Relaxed structures: Ba2ZnSn

In Ba2ZnSn, every Sn atom was replaced by Ge, Cd or Pb. Each began in the structure of Ba2ZnSn, and the atoms and the lattice relaxed within its symmetry.

Ba2ZnSn (Fm-3m), relaxed in PBEsol+SOC (our DFT code):
{"group": "Fm-3m", "cell": {"a": 8.2}, "sites": [["Ba", "8c", 0.25, 0.25, 0.25], ["Sn", "4b", 0, 0, 0.5], ["Zn", "4a", 0, 0, 0]]}

Ba2ZnSn (Fm-3m), relaxed in MS1 (VASP):
{"group": "Fm-3m", "cell": {"a": 8.353}, "sites": [["Ba", "8c", 0.25, 0.25, 0.25], ["Sn", "4b", 0, 0, 0.5], ["Zn", "4a", 0, 0, 0]]}

Ba2ZnSn (Fm-3m), relaxed in HSE06 (our DFT code):
{"group": "Fm-3m", "cell": {"a": 8.399}, "sites": [["Ba", "8c", 0.25, 0.25, 0.25], ["Sn", "4b", 0, 0, 0.5], ["Zn", "4a", 0, 0, 0]]}

Ba2ZnSn (Fm-3m), relaxed in HSE12+SOC (our DFT code):
{"group": "Fm-3m", "cell": {"a": 8.397}, "sites": [["Ba", "8c", 0.25, 0.25, 0.25], ["Sn", "4b", 0, 0, 0.5], ["Zn", "4a", 0, 0, 0]]}

Ba2ZnSn (Fm-3m), relaxed in PBEsol+D3(BJ) (SIESTA):
{"group": "Fm-3m", "cell": {"a": 8.068}, "sites": [["Ba", "8c", 0.25, 0.25, 0.25], ["Sn", "4b", 0, 0, 0.5], ["Zn", "4a", 0, 0, 0]]}

Ba2ZnGe (Fm-3m), relaxed in PBEsol (GPAW):
{"group": "Fm-3m", "cell": {"a": 7.968}, "sites": [["Ba", "8c", 0.25, 0.25, 0.25], ["Ge", "4b", 0, 0, 0.5], ["Zn", "4a", 0, 0, 0]]}

Ba2ZnGe (Fm-3m), relaxed in PBEsol+SOC (our DFT code):
{"group": "Fm-3m", "cell": {"a": 7.933}, "sites": [["Ba", "8c", 0.25, 0.25, 0.25], ["Ge", "4b", 0, 0, 0.5], ["Zn", "4a", 0, 0, 0]]}

Ba2ZnGe (Fm-3m), relaxed in MS1 (VASP):
{"group": "Fm-3m", "cell": {"a": 8.111}, "sites": [["Ba", "8c", 0.25, 0.25, 0.25], ["Ge", "4b", 0, 0, 0.5], ["Zn", "4a", 0, 0, 0]]}

Ba2ZnGe (Fm-3m), relaxed in HSE06 (our DFT code):
{"group": "Fm-3m", "cell": {"a": 8.125}, "sites": [["Ba", "8c", 0.25, 0.25, 0.25], ["Ge", "4b", 0, 0, 0.5], ["Zn", "4a", 0, 0, 0]]}

Ba2ZnGe (Fm-3m), relaxed in HSE12+SOC (our DFT code):
{"group": "Fm-3m", "cell": {"a": 8.123}, "sites": [["Ba", "8c", 0.25, 0.25, 0.25], ["Ge", "4b", 0, 0, 0.5], ["Zn", "4a", 0, 0, 0]]}

Ba2ZnCd (Fm-3m), relaxed in r2SCAN (our DFT code):
{"group": "Fm-3m", "cell": {"a": 8.329}, "sites": [["Ba", "8c", 0.25, 0.25, 0.25], ["Cd", "4b", 0, 0, 0.5], ["Zn", "4a", 0, 0, 0]]}

Ba2ZnCd (Fm-3m), relaxed in PBEsol (GPAW):
{"group": "Fm-3m", "cell": {"a": 8.172}, "sites": [["Ba", "8c", 0.25, 0.25, 0.25], ["Cd", "4b", 0, 0, 0.5], ["Zn", "4a", 0, 0, 0]]}

Ba2ZnCd (Fm-3m), relaxed in PBEsol+SOC (our DFT code):
{"group": "Fm-3m", "cell": {"a": 8.15}, "sites": [["Ba", "8c", 0.25, 0.25, 0.25], ["Cd", "4b", 0, 0, 0.5], ["Zn", "4a", 0, 0, 0]]}

Ba2ZnCd (Fm-3m), relaxed in MS1 (VASP):
{"group": "Fm-3m", "cell": {"a": 8.343}, "sites": [["Ba", "8c", 0.25, 0.25, 0.25], ["Cd", "4b", 0, 0, 0.5], ["Zn", "4a", 0, 0, 0]]}

Ba2ZnCd (Fm-3m), relaxed in HSE06 (our DFT code):
{"group": "Fm-3m", "cell": {"a": 8.417}, "sites": [["Ba", "8c", 0.25, 0.25, 0.25], ["Cd", "4b", 0, 0, 0.5], ["Zn", "4a", 0, 0, 0]]}

Ba2ZnCd (Fm-3m), relaxed in HSE12+SOC (our DFT code):
{"group": "Fm-3m", "cell": {"a": 8.418}, "sites": [["Ba", "8c", 0.25, 0.25, 0.25], ["Cd", "4b", 0, 0, 0.5], ["Zn", "4a", 0, 0, 0]]}

Ba2ZnPb (Fm-3m), relaxed in PBEsol (GPAW):
{"group": "Fm-3m", "cell": {"a": 8.28}, "sites": [["Ba", "8c", 0.25, 0.25, 0.25], ["Pb", "4b", 0, 0, 0.5], ["Zn", "4a", 0, 0, 0]]}

Ba2ZnPb (Fm-3m), relaxed in PBEsol+SOC (our DFT code):
{"group": "Fm-3m", "cell": {"a": 8.247}, "sites": [["Ba", "8c", 0.25, 0.25, 0.25], ["Pb", "4b", 0, 0, 0.5], ["Zn", "4a", 0, 0, 0]]}

Ba2ZnPb (Fm-3m), relaxed in MS1 (VASP):
{"group": "Fm-3m", "cell": {"a": 8.422}, "sites": [["Ba", "8c", 0.25, 0.25, 0.25], ["Pb", "4b", 0, 0, 0.5], ["Zn", "4a", 0, 0, 0]]}

Ba2ZnPb (Fm-3m), relaxed in HSE06 (our DFT code):
{"group": "Fm-3m", "cell": {"a": 8.453}, "sites": [["Ba", "8c", 0.25, 0.25, 0.25], ["Pb", "4b", 0, 0, 0.5], ["Zn", "4a", 0, 0, 0]]}

Ba2ZnPb (Fm-3m), relaxed in HSE12+SOC (our DFT code):
{"group": "Fm-3m", "cell": {"a": 8.437}, "sites": [["Ba", "8c", 0.25, 0.25, 0.25], ["Pb", "4b", 0, 0, 0.5], ["Zn", "4a", 0, 0, 0]]}

Ba2ZnPb (Fm-3m), relaxed in PBEsol+D3(BJ) (SIESTA):
{"group": "Fm-3m", "cell": {"a": 8.104}, "sites": [["Ba", "8c", 0.25, 0.25, 0.25], ["Pb", "4b", 0, 0, 0.5], ["Zn", "4a", 0, 0, 0]]}

Ba2ZnGe (Fm-3m), held on the lattice of Ba2ZnSn, relaxed in r2SCAN (our DFT code):
{"group": "Fm-3m", "cell": {"a": 8.377}, "sites": [["Ba", "8c", 0.25, 0.25, 0.25], ["Ge", "4b", 0, 0, 0.5], ["Zn", "4a", 0, 0, 0]]}

Ba2ZnGe (Fm-3m), held on the lattice of Ba2ZnSn, relaxed in PBEsol (GPAW):
{"group": "Fm-3m", "cell": {"a": 8.225}, "sites": [["Ba", "8c", 0.25, 0.25, 0.25], ["Ge", "4b", 0, 0, 0.5], ["Zn", "4a", 0, 0, 0]]}

Ba2ZnGe (Fm-3m), held on the lattice of Ba2ZnSn, relaxed in PBEsol+SOC (our DFT code):
{"group": "Fm-3m", "cell": {"a": 8.202}, "sites": [["Ba", "8c", 0.25, 0.25, 0.25], ["Ge", "4b", 0, 0, 0.5], ["Zn", "4a", 0, 0, 0]]}

Ba2ZnGe (Fm-3m), held on the lattice of Ba2ZnSn, relaxed in MS1 (VASP):
{"group": "Fm-3m", "cell": {"a": 8.357}, "sites": [["Ba", "8c", 0.25, 0.25, 0.25], ["Ge", "4b", 0, 0, 0.5], ["Zn", "4a", 0, 0, 0]]}

Ba2ZnGe (Fm-3m), held on the lattice of Ba2ZnSn, relaxed in HSE06 (our DFT code):
{"group": "Fm-3m", "cell": {"a": 8.403}, "sites": [["Ba", "8c", 0.25, 0.25, 0.25], ["Ge", "4b", 0, 0, 0.5], ["Zn", "4a", 0, 0, 0]]}

Ba2ZnGe (Fm-3m), held on the lattice of Ba2ZnSn, relaxed in HSE12+SOC (our DFT code):
{"group": "Fm-3m", "cell": {"a": 8.401}, "sites": [["Ba", "8c", 0.25, 0.25, 0.25], ["Ge", "4b", 0, 0, 0.5], ["Zn", "4a", 0, 0, 0]]}
